Relaxed structures: Li3MgRu4Zn4

In Li3MgRu4Zn4, every Ru atom was replaced by Pd or Ir. Each began in the structure of Li3MgRu4Zn4, and the atoms and the lattice relaxed within its symmetry.

Li3MgRu4Zn4 (Cm), relaxed in r2SCAN+D3(BJ)-ATM+SOC:
{"group": "Cm", "cell": {"a": 4.972, "b": 8.606, "c": 7.486, "beta": 90.34}, "sites": [["Li", "2a", 0.2208, 0, 0.4563], ["Li", "4b", 0.2057, 0.2468, 0.9511], ["Mg", "2a", 0.2213, 0.5, 0.4556], ["Ru", "2a", 0.0507, 0.5, 0.1167], ["Ru", "2a", 0.0513, 0, 0.1248], ["Ru", "4b", 0.0171, 0.2471, 0.6204], ["Zn", "2a", 0.341, 0, 0.7872], ["Zn", "2a", 0.3426, 0.5, 0.8039], ["Zn", "4b", 0.3578, 0.2425, 0.2782]]}

Li3MgPd4Zn4 (Cm), relaxed in PBEsol:
{"group": "Cm", "cell": {"a": 5.616, "b": 8.633, "c": 6.979, "beta": 101.71}, "sites": [["Li", "2a", 0.2527, 0.5, 0.5099], ["Li", "4b", 0.1454, 0.2475, 0.0834], ["Mg", "2a", 0.2527, 0, 0.5129], ["Pd", "2a", 0.0874, 0.5, 0.8493], ["Pd", "2a", 0.089, 0, 0.8517], ["Pd", "4b", 0.4777, 0.2499, 0.4124], ["Zn", "2a", 0.4101, 0.5, 0.1752], ["Zn", "2a", 0.4274, 0, 0.1749], ["Zn", "4b", 0.3116, 0.2563, 0.7452]]}

Li3MgPd4Zn4 (Cm), relaxed in r2SCAN+D3(BJ)-ATM+SOC:
{"group": "Cm", "cell": {"a": 5.652, "b": 8.63, "c": 6.958, "beta": 101.82}, "sites": [["Li", "2a", 0.2524, 0.5, 0.5085], ["Li", "4b", 0.1459, 0.2471, 0.0851], ["Mg", "2a", 0.2523, 0, 0.5113], ["Pd", "2a", 0.0871, 0.5, 0.848], ["Pd", "2a", 0.0883, 0, 0.8502], ["Pd", "4b", 0.4781, 0.2498, 0.4135], ["Zn", "2a", 0.4095, 0.5, 0.1743], ["Zn", "2a", 0.4275, 0, 0.1738], ["Zn", "4b", 0.3119, 0.2561, 0.7464]]}

Li3MgIr4Zn4 (Cm), relaxed in PBEsol:
{"group": "Cm", "cell": {"a": 5.396, "b": 8.578, "c": 7.107, "beta": 100.85}, "sites": [["Ir", "2a", 0.0896, 0, 0.86], ["Ir", "2a", 0.0905, 0.5, 0.859], ["Ir", "4b", 0.4758, 0.2497, 0.4021], ["Li", "2a", 0.2543, 0.5, 0.5173], ["Li", "4b", 0.1438, 0.2489, 0.0751], ["Mg", "2a", 0.2554, 0, 0.5232], ["Zn", "2a", 0.4145, 0.5, 0.1799], ["Zn", "2a", 0.4235, 0, 0.1781], ["Zn", "4b", 0.311, 0.2561, 0.742]]}

Li3MgIr4Zn4 (Cm), relaxed in r2SCAN+D3(BJ)-ATM+SOC:
{"group": "Cm", "cell": {"a": 5.383, "b": 8.589, "c": 7.141, "beta": 100.89}, "sites": [["Ir", "2a", 0.0912, 0, 0.8617], ["Ir", "2a", 0.0912, 0.5, 0.8613], ["Ir", "4b", 0.475, 0.2499, 0.4008], ["Li", "2a", 0.2544, 0.5, 0.5178], ["Li", "4b", 0.1427, 0.249, 0.074], ["Mg", "2a", 0.2562, 0, 0.5243], ["Zn", "2a", 0.4158, 0.5, 0.1815], ["Zn", "2a", 0.4241, 0, 0.1803], ["Zn", "4b", 0.3104, 0.2568, 0.7398]]}
